Relaxed structures: WGeSi

In WGeSi, every W atom was replaced by V, Mo or Ta. Each began in the structure of WGeSi, and the atoms and the lattice relaxed within its symmetry.

WGeSi (P4/nmm), relaxed in r2SCAN (our DFT code):
{"group": "P4/nmm", "origin": 2, "cell": {"a": 3.266, "c": 8.01}, "sites": [["Ge", "2c", 0.25, 0.25, 0.5927], ["Si", "2c", 0.25, 0.25, 0.9195], ["W", "2c", 0.25, 0.25, 0.2411]]}

WGeSi (P4/nmm), relaxed in PBE (SIESTA):
{"group": "P4/nmm", "origin": 2, "cell": {"a": 3.288, "c": 8.147}, "sites": [["Ge", "2c", 0.25, 0.25, 0.5933], ["Si", "2c", 0.25, 0.25, 0.9203], ["W", "2c", 0.25, 0.25, 0.2391]]}

VGeSi (P4/nmm), relaxed in r2SCAN (our DFT code):
{"group": "P4/nmm", "origin": 2, "cell": {"a": 3.187, "c": 7.991}, "sites": [["Ge", "2c", 0.25, 0.25, 0.5956], ["Si", "2c", 0.25, 0.25, 0.9202], ["V", "2c", 0.25, 0.25, 0.2409]]}

MoGeSi (P4/nmm), relaxed in r2SCAN (our DFT code):
{"group": "P4/nmm", "origin": 2, "cell": {"a": 3.259, "c": 8.025}, "sites": [["Ge", "2c", 0.25, 0.25, 0.5936], ["Mo", "2c", 0.25, 0.25, 0.2412], ["Si", "2c", 0.25, 0.25, 0.9193]]}

MoGeSi (P4/nmm), relaxed in PBE (SIESTA):
{"group": "P4/nmm", "origin": 2, "cell": {"a": 3.282, "c": 8.142}, "sites": [["Ge", "2c", 0.25, 0.25, 0.5946], ["Mo", "2c", 0.25, 0.25, 0.2395], ["Si", "2c", 0.25, 0.25, 0.9201]]}

TaGeSi (P4/nmm), relaxed in PBEsol (our DFT code):
{"group": "P4/nmm", "origin": 2, "cell": {"a": 3.304, "c": 8.322}, "sites": [["Ge", "2c", 0.25, 0.25, 0.589], ["Si", "2c", 0.25, 0.25, 0.921], ["Ta", "2c", 0.25, 0.25, 0.243]]}

TaGeSi (P4/nmm), relaxed in r2SCAN (our DFT code):
{"group": "P4/nmm", "origin": 2, "cell": {"a": 3.322, "c": 8.323}, "sites": [["Ge", "2c", 0.25, 0.25, 0.5895], ["Si", "2c", 0.25, 0.25, 0.9211], ["Ta", "2c", 0.25, 0.25, 0.2428]]}

TaGeSi (P4/nmm), held on the lattice of WGeSi, relaxed in PBEsol (our DFT code):
{"group": "P4/nmm", "origin": 2, "cell": {"a": 3.252, "c": 8.021}, "sites": [["Ge", "2c", 0.25, 0.25, 0.5874], ["Si", "2c", 0.25, 0.25, 0.9209], ["Ta", "2c", 0.25, 0.25, 0.2444]]}

TaGeSi (P4/nmm), held on the lattice of WGeSi, relaxed in r2SCAN (our DFT code):
{"group": "P4/nmm", "origin": 2, "cell": {"a": 3.266, "c": 8.01}, "sites": [["Ge", "2c", 0.25, 0.25, 0.5877], ["Si", "2c", 0.25, 0.25, 0.921], ["Ta", "2c", 0.25, 0.25, 0.2444]]}
